Relaxed structures: Al4C2SSe

In Al4C2SSe, every Al atom was replaced by Ga or In. Each began in the structure of Al4C2SSe, and the atoms and the lattice relaxed within its symmetry.

Al4C2SSe (I-4), relaxed in LDA (Quantum ESPRESSO):
{"group": "I-4", "cell": {"a": 5.059, "c": 9.657}, "sites": [["Al", "8g", 0.1687, 0.2445, 0.8725], ["C", "2a", 0, 0, 0], ["C", "2d", 0, 0.5, 0.75], ["S", "2c", 0, 0.5, 0.25], ["Se", "2b", 0, 0, 0.5]]}

Ga4C2SSe (I-4), relaxed in LDA (Quantum ESPRESSO):
{"group": "I-4", "cell": {"a": 5.087, "c": 9.768}, "sites": [["C", "2a", 0, 0, 0], ["C", "2d", 0, 0.5, 0.75], ["Ga", "8g", 0.169, 0.245, 0.8729], ["S", "2c", 0, 0.5, 0.25], ["Se", "2b", 0, 0, 0.5]]}

In4C2SSe (I-4), relaxed in LDA (Quantum ESPRESSO):
{"group": "I-4", "cell": {"a": 5.547, "c": 10.618}, "sites": [["C", "2a", 0, 0, 0], ["C", "2d", 0, 0.5, 0.75], ["In", "8g", 0.1737, 0.2451, 0.8728], ["S", "2c", 0, 0.5, 0.25], ["Se", "2b", 0, 0, 0.5]]}

Ga4C2SSe (I-4), held on the lattice of Al4C2SSe, relaxed in PBEsol (VASP):
{"group": "I-4", "cell": {"a": 5.099, "c": 9.724}, "sites": [["C", "2a", 0, 0, 0], ["C", "2d", 0, 0.5, 0.75], ["Ga", "8g", 0.1691, 0.2449, 0.8728], ["S", "2c", 0, 0.5, 0.25], ["Se", "2b", 0, 0, 0.5]]}

Ga4C2SSe (I-4), held on the lattice of Al4C2SSe, relaxed in LDA (Quantum ESPRESSO):
{"group": "I-4", "cell": {"a": 5.059, "c": 9.658}, "sites": [["C", "2a", 0, 0, 0], ["C", "2d", 0, 0.5, 0.75], ["Ga", "8g", 0.1697, 0.2449, 0.8728], ["S", "2c", 0, 0.5, 0.25], ["Se", "2b", 0, 0, 0.5]]}
